Relaxed structures: PbFCl

Biaxial strain was applied to PbFCl in the (001) plane. Positive strain is tensile. The atoms and the rest of the lattice relaxed, so that the only stress is the imposed one.

PbFCl (P4/nmm), -0.75% biaxial strain in the (001) plane, relaxed in PBEsol (GPAW):
{"group": "P4/nmm", "origin": 2, "cell": {"a": 4.031, "c": 7.255}, "sites": [["Cl", "2c", 0.25, 0.25, 0.3537], ["F", "2a", 0.25, 0.75, 0], ["Pb", "2c", 0.25, 0.25, 0.7926]]}

PbFCl (P4/nmm), -1.5% biaxial strain in the (001) plane, relaxed in PBEsol (GPAW):
{"group": "P4/nmm", "origin": 2, "cell": {"a": 4.0, "c": 7.329}, "sites": [["Cl", "2c", 0.25, 0.25, 0.3543], ["F", "2a", 0.25, 0.75, 0], ["Pb", "2c", 0.25, 0.25, 0.7929]]}

PbFCl (P4/nmm), -2.25% biaxial strain in the (001) plane, relaxed in PBEsol (GPAW):
{"group": "P4/nmm", "origin": 2, "cell": {"a": 3.97, "c": 7.406}, "sites": [["Cl", "2c", 0.25, 0.25, 0.3549], ["F", "2a", 0.25, 0.75, 0], ["Pb", "2c", 0.25, 0.25, 0.7934]]}

PbFCl (P4/nmm), -2.25% biaxial strain in the (001) plane, other dimensions held, relaxed in PBEsol (GPAW):
{"group": "P4/nmm", "origin": 2, "cell": {"a": 3.97, "c": 7.186}, "sites": [["Cl", "2c", 0.25, 0.25, 0.3564], ["F", "2a", 0.25, 0.75, 0], ["Pb", "2c", 0.25, 0.25, 0.7902]]}
